Computed properties of SrHfO2 (R3m)

The starting structure is that of GdO (F-43m), with Gd replaced by equal parts of Sr and Hf in one ordered arrangement.

Method
Structure relaxed by PBEsol in the program VASP. Also run on that structure: r2SCAN (VASP). Relaxed separately: the machine-learned potential MACE-MPA-0.

Computing times, on virtual CPUs of a shared server
Method | k-points | One run
PBEsol (VASP) | 12×12×12 | 3 min on 1 CPU
r2SCAN (VASP) | 12×12×12 | 6.2 min on 2 CPUs
MACE-MPA-0 | n/a | under 1 s on 1 CPU
One run is the wall time to compute the 4-atom cell from scratch, at fixed geometry with those k-points, plus any analysis of its bands, orbitals and charges, which differs between methods.

Properties
Band gap (eV): PBEsol gives 0.42, r2SCAN gives 0.63
Formation energy (eV/atom): PBEsol gives −2.518, MACE-MPA-0 gives −2.588
Volume per atom (Å³): PBEsol gives 18.23, MACE-MPA-0 gives 17.95
Bulk modulus (GPa): MACE-MPA-0 gives 71

In PBEsol the gap is indirect.

Stability
At 0 K, MACE-MPA-0 finds no imaginary vibration in a supercell of 32 atoms.

Structure
The crystal is trigonal (R3m). Its primitive cell in POSCAR format:
SrHfO2
1.0
-3.5988 0 0
1.7994 -3.1167 0
1.7994 1.0389 6.5002
O Sr Hf
2 1 1
Direct
0.8085 0.9043 0.7128
0.6682 0.3341 0.0023
0.0122 0.5061 0.5183
0.0111 0.0055 0.0166

Sr has 3 O at 2.43 Å; Hf has 4 O at 1.97 to 2.08 Å.